Relaxed structures: Li2NbBiO6

A uniaxial stress strained Li2NbBiO6 along [0001]. Positive strain is tensile. Indices refer to the conventional cell of the ordered crystal (R-3). The atoms and the rest of the lattice relaxed, so that the only stress is the imposed one.

Li2NbBiO6 (R-3), -1.5% uniaxial strain along [0001], relaxed in PBEsol (VASP):
{"group": "R-3", "cell": {"a": 5.237, "c": 14.1}, "sites": [["Bi", "3a", 0, 0, 0], ["Li", "6c", 0, 0, 0.2178], ["Nb", "3b", 0, 0, 0.5], ["O", "18f", 0.0041, 0.6362, 0.2439]]}

Li2NbBiO6 (R-3), +3% uniaxial strain along [0001], relaxed in PBEsol (VASP):
{"group": "R-3", "cell": {"a": 5.163, "c": 14.744}, "sites": [["Bi", "3a", 0, 0, 0], ["Li", "6c", 0, 0, 0.2076], ["Nb", "3b", 0, 0, 0.5], ["O", "18f", 0.001, 0.3675, 0.2424]]}

Li2NbBiO6 (R-3), +3% uniaxial strain along [0001], other dimensions held, relaxed in PBEsol (VASP):
{"group": "R-3", "cell": {"a": 5.21, "c": 14.744}, "sites": [["Bi", "3a", 0, 0, 0], ["Li", "6c", 0, 0, 0.209], ["Nb", "3b", 0, 0, 0.5], ["O", "18f", 0.0013, 0.6309, 0.2422]]}
